Relaxed structures: CoAuAl3

One point defect at a time was put into CoAuAl3: Al vacancy (9-fold site); Al vacancy (11-fold site). The perfect cell has 30 atoms. Its lattice was held, and the atoms relaxed.

A neutral Al vacancy (9-fold site) in CoAuAl3 (P3m1), 30-atom cell, relaxed in LDA (VASP):
{"group": "P31m", "cell": {"a": 7.087, "c": 10.151}, "sites": [["Al", "1a", 0, 0, 0.5344], ["Al", "2b", "1/3", "2/3", 0.0362], ["Al", "2b", "1/3", "2/3", 0.5344], ["Al", "3c", 0, 0.3184, 0.1653], ["Al", "3c", 0, 0.3327, 0.6689], ["Al", "3c", 0, 0.661, 0.3076], ["Al", "3c", 0, 0.6646, 0.8123], ["Au", "3c", 0, 0.3241, 0.917], ["Au", "3c", 0, 0.3319, 0.4151], ["Co", "3c", 0, 0.6665, 0.5727], ["Co", "3c", 0, 0.6717, 0.0709]]}

A neutral Al vacancy (11-fold site) in CoAuAl3 (P3m1), 30-atom cell, relaxed in LDA (VASP):
{"group": "P31m", "cell": {"a": 7.087, "c": 10.151}, "sites": [["Al", "1a", 0, 0, 0.1684], ["Al", "2b", "1/3", "2/3", 0.1662], ["Al", "2b", "1/3", "2/3", 0.6665], ["Al", "3c", 0, 0.3181, 0.7992], ["Al", "3c", 0, 0.3338, 0.31], ["Al", "3c", 0, 0.6665, 0.0288], ["Al", "3c", 0, 0.7047, 0.5635], ["Au", "1a", 0, 0, 0.4213], ["Au", "1a", 0, 0, 0.9133], ["Au", "2b", "1/3", "2/3", 0.4133], ["Au", "2b", "1/3", "2/3", 0.9131], ["Co", "3c", 0, 0.3327, 0.0704], ["Co", "3c", 0, 0.3642, 0.5652]]}
